Computed properties of TaNbWAs3 (P3m1)

This crystal was modelled from TaNbWN3 (P3m1; itself made from WN by substitution) by replacing N by As.

Method
Structure relaxed by PBE in the program VASP. Relaxed separately: the machine-learned potential PET-OMAD-S.

Computing times, on virtual CPUs of a shared server
Method | k-points | One run
PBE (VASP) | 12×12×4 | 2.7 min on 1 CPU
r2SCAN (VASP) | 12×12×4 | 4.4 min on 2 CPUs
PET-OMAD-S | n/a | under 1 s on 1 CPU
One run is the wall time to compute the 6-atom cell from scratch, at fixed geometry with those k-points, plus any analysis of its bands, orbitals and charges, which differs between methods.

The density of states is a broadened average over interpolated bands, and can be 20% or more from the value at the Fermi level itself.

Structure
Trigonal, P3m1 (No. 156), with a = 3.399 Å, c = 10.337 Å
As 1a (0, 0, 0.0047), 1a (0, 0, 0.3282), 1a (0, 0, 0.6669)
Nb 1b (1/3, 2/3, 0.8358)
Ta 1b (1/3, 2/3, 0.4977)
W 1b (1/3, 2/3, 0.1666)

Stability
At 0 K, PET-OMAD-S finds no imaginary vibration in a supercell of 24 atoms.

Properties
Property | PBE | PET-OMAD-S
Formation energy (eV/atom) | −0.363 | −0.421
Volume per atom (Å³) | 17.24 | 16.62
Bulk modulus (GPa) | n/a | 178
Density of states at E_F (states/eV per atom) | 0.45 | n/a

It has no band gap in PBE, and the states at the Fermi level are mainly W d, Nb d and Ta d.